Trigonal Ta2WV2P5 from first principles

This crystal was modelled from Ta2WMo2P5 (P3m1; itself made from MoP by substitution) by replacing Mo by V.

How was it computed?
VASP relaxed the cell in PBEsol, with PBE PAW potentials (P, V_sv, Ta_pv, W_sv), a 500 eV cutoff, Gaussian smearing of 0.1 eV. A copy was also relaxed with the machine-learned potential PET-MAD-S 1.6.

Computing times, on virtual CPUs of a shared server
Method | k-points | One run
PBEsol (VASP) | 12×12×2 | 3.7 min on 1 CPU
SCAN (VASP) | 12×12×2 | 2.7 min on 8 CPUs
PET-MAD-S 1.6 | n/a | under 1 s on 1 CPU
One run is the wall time to compute the 10-atom cell from scratch, at fixed geometry with those k-points, plus any analysis of its bands, orbitals and charges, which differs between methods.

The density of states is a broadened average over interpolated bands, and can be 20% or more from the value at the Fermi level itself. The formation energy's elemental references include orthorhombic P.

Where are the atoms?
The crystal is trigonal (P3m1). Its primitive cell in JSON:
{"lattice_angstrom": [[3.2065, 0.0, 0.0], [-1.6032, -2.7769, 0.0], [0.0, 0.0, -16.0167]], "species": ["P", "P", "P", "P", "P", "V", "V", "Ta", "Ta", "W"], "fractional": [[0.6667, 0.3333, 0.9092], [0.6667, 0.3333, 0.6981], [0.6667, 0.3333, 0.4858], [0.6667, 0.3333, 0.2975], [0.6667, 0.3333, 0.1099], [0.0, 0.0, 0.3924], [0.0, 0.0, 0.2025], [0.0, 0.0, 0.8033], [0.0, 0.0, 0.5925], [0.0, 0.0, 0.0086]]}

What does the calculation predict?
Method | Formation energy (eV/atom) | Volume per atom (Å³) | Bulk modulus (GPa) | Density of states at E_F (states/eV per atom)
PBEsol | −0.864 | 14.26 | n/a | 0.30
PET-MAD-S 1.6 | −0.834 | 14.51 | 181 | n/a

It has no band gap in PBEsol, and the states at the Fermi level are mainly V d and Ta d.

What is known of its stability?
At 0 K, PET-MAD-S 1.6 finds no imaginary vibration in a supercell of 40 atoms.